Relaxed structures: Si3C

One point defect at a time was put into Si3C: Si vacancy (site 1 of 9); C-on-Si antisite (site 3 of 9); Si vacancy (site 8 of 9). The perfect cell has 36 atoms. Its lattice was held, and the atoms relaxed.

Si3C (P3m1), relaxed in r2SCAN (VASP):
{"group": "P3m1", "cell": {"a": 3.42, "c": 17.804}, "sites": [["C", "1b", "1/3", "2/3", 0.3655], ["C", "1b", "1/3", "2/3", 0.6974], ["C", "1b", "1/3", "2/3", 0.7908], ["Si", "1b", "1/3", "2/3", 0.0146], ["Si", "1b", "1/3", "2/3", 0.1447], ["Si", "1b", "1/3", "2/3", 0.4734], ["Si", "1c", "2/3", "1/3", 0.2024], ["Si", "1c", "2/3", "1/3", 0.3343], ["Si", "1c", "2/3", "1/3", 0.5318], ["Si", "1c", "2/3", "1/3", 0.6637], ["Si", "1c", "2/3", "1/3", 0.8247], ["Si", "1c", "2/3", "1/3", 0.9567]]}

A neutral Si vacancy (site 1 of 9) in Si3C (P3m1), 36-atom cell, relaxed in r2SCAN (VASP):
{"group": "P31m", "cell": {"a": 5.924, "c": 17.804}, "sites": [["C", "1a", 0, 0, 0.3661], ["C", "1a", 0, 0, 0.6978], ["C", "1a", 0, 0, 0.7902], ["C", "2b", "1/3", "2/3", 0.3634], ["C", "2b", "1/3", "2/3", 0.7011], ["C", "2b", "1/3", "2/3", 0.7951], ["Si", "1a", 0, 0, 0.119], ["Si", "1a", 0, 0, 0.4735], ["Si", "2b", "1/3", "2/3", 0.0115], ["Si", "2b", "1/3", "2/3", 0.1441], ["Si", "2b", "1/3", "2/3", 0.4711], ["Si", "3c", 0, 0.257, 0.9637], ["Si", "3c", 0, 0.3061, 0.1984], ["Si", "3c", 0, 0.3283, 0.8316], ["Si", "3c", 0, 0.3303, 0.3311], ["Si", "3c", 0, 0.3339, 0.665], ["Si", "3c", 0, 0.3358, 0.5322]]}

A neutral Si vacancy (site 1 of 9) in Si3C (P3m1), 36-atom cell, relaxed in PBEsol (VASP):
{"group": "P31m", "cell": {"a": 5.863, "c": 17.9}, "sites": [["C", "1a", 0, 0, 0.367], ["C", "1a", 0, 0, 0.6993], ["C", "1a", 0, 0, 0.7905], ["C", "2b", "1/3", "2/3", 0.362], ["C", "2b", "1/3", "2/3", 0.7029], ["C", "2b", "1/3", "2/3", 0.7954], ["Si", "1a", 0, 0, 0.1056], ["Si", "1a", 0, 0, 0.4737], ["Si", "2b", "1/3", "2/3", 0.0121], ["Si", "2b", "1/3", "2/3", 0.1445], ["Si", "2b", "1/3", "2/3", 0.4695], ["Si", "3c", 0, 0.2558, 0.9643], ["Si", "3c", 0, 0.2887, 0.1978], ["Si", "3c", 0, 0.328, 0.3308], ["Si", "3c", 0, 0.3289, 0.832], ["Si", "3c", 0, 0.3345, 0.6668], ["Si", "3c", 0, 0.3377, 0.5338]]}

A neutral C-on-Si antisite (site 3 of 9) in Si3C (P3m1), 36-atom cell, relaxed in r2SCAN (VASP):
{"group": "P31m", "cell": {"a": 5.924, "c": 17.804}, "sites": [["C", "1a", 0, 0, 0.1496], ["C", "1a", 0, 0, 0.3644], ["C", "1a", 0, 0, 0.6978], ["C", "1a", 0, 0, 0.7913], ["C", "2b", "1/3", "2/3", 0.3592], ["C", "2b", "1/3", "2/3", 0.7003], ["C", "2b", "1/3", "2/3", 0.7948], ["Si", "1a", 0, 0, 0.0383], ["Si", "1a", 0, 0, 0.4728], ["Si", "2b", "1/3", "2/3", 0.0141], ["Si", "2b", "1/3", "2/3", 0.145], ["Si", "2b", "1/3", "2/3", 0.4684], ["Si", "3c", 0, 0.291, 0.1925], ["Si", "3c", 0, 0.3125, 0.9637], ["Si", "3c", 0, 0.3262, 0.3277], ["Si", "3c", 0, 0.3272, 0.8292], ["Si", "3c", 0, 0.3348, 0.6642], ["Si", "3c", 0, 0.3372, 0.53]]}

A neutral C-on-Si antisite (site 3 of 9) in Si3C (P3m1), 36-atom cell, relaxed in PBEsol (VASP):
{"group": "P31m", "cell": {"a": 5.863, "c": 17.9}, "sites": [["C", "1a", 0, 0, 0.1525], ["C", "1a", 0, 0, 0.364], ["C", "1a", 0, 0, 0.698], ["C", "1a", 0, 0, 0.7899], ["C", "2b", "1/3", "2/3", 0.3593], ["C", "2b", "1/3", "2/3", 0.7007], ["C", "2b", "1/3", "2/3", 0.7934], ["Si", "1a", 0, 0, 0.0435], ["Si", "1a", 0, 0, 0.4714], ["Si", "2b", "1/3", "2/3", 0.0134], ["Si", "2b", "1/3", "2/3", 0.1438], ["Si", "2b", "1/3", "2/3", 0.4673], ["Si", "3c", 0, 0.2927, 0.1944], ["Si", "3c", 0, 0.3025, 0.9615], ["Si", "3c", 0, 0.3278, 0.8279], ["Si", "3c", 0, 0.328, 0.3283], ["Si", "3c", 0, 0.3349, 0.6647], ["Si", "3c", 0, 0.3374, 0.5315]]}

A neutral Si vacancy (site 8 of 9) in Si3C (P3m1), 36-atom cell, relaxed in r2SCAN (VASP):
{"group": "P31m", "cell": {"a": 5.924, "c": 17.804}, "sites": [["C", "1a", 0, 0, 0.3715], ["C", "1a", 0, 0, 0.7032], ["C", "1a", 0, 0, 0.7956], ["C", "2b", "1/3", "2/3", 0.3688], ["C", "2b", "1/3", "2/3", 0.7064], ["C", "2b", "1/3", "2/3", 0.8005], ["Si", "1a", 0, 0, 0.1244], ["Si", "1a", 0, 0, 0.4789], ["Si", "2b", "1/3", "2/3", 0.0168], ["Si", "2b", "1/3", "2/3", 0.1494], ["Si", "2b", "1/3", "2/3", 0.4764], ["Si", "3c", 0, 0.257, 0.9691], ["Si", "3c", 0, 0.3061, 0.2037], ["Si", "3c", 0, 0.3283, 0.837], ["Si", "3c", 0, 0.3303, 0.3365], ["Si", "3c", 0, 0.3339, 0.6703], ["Si", "3c", 0, 0.3358, 0.5376]]}

A neutral Si vacancy (site 8 of 9) in Si3C (P3m1), 36-atom cell, relaxed in PBEsol (VASP):
{"group": "P31m", "cell": {"a": 5.863, "c": 17.9}, "sites": [["C", "1a", 0, 0, 0.3723], ["C", "1a", 0, 0, 0.7046], ["C", "1a", 0, 0, 0.7958], ["C", "2b", "1/3", "2/3", 0.3673], ["C", "2b", "1/3", "2/3", 0.7082], ["C", "2b", "1/3", "2/3", 0.8007], ["Si", "1a", 0, 0, 0.111], ["Si", "1a", 0, 0, 0.4791], ["Si", "2b", "1/3", "2/3", 0.0174], ["Si", "2b", "1/3", "2/3", 0.1499], ["Si", "2b", "1/3", "2/3", 0.4748], ["Si", "3c", 0, 0.2558, 0.9697], ["Si", "3c", 0, 0.2887, 0.2032], ["Si", "3c", 0, 0.328, 0.3362], ["Si", "3c", 0, 0.3289, 0.8374], ["Si", "3c", 0, 0.3345, 0.6722], ["Si", "3c", 0, 0.3377, 0.5392]]}
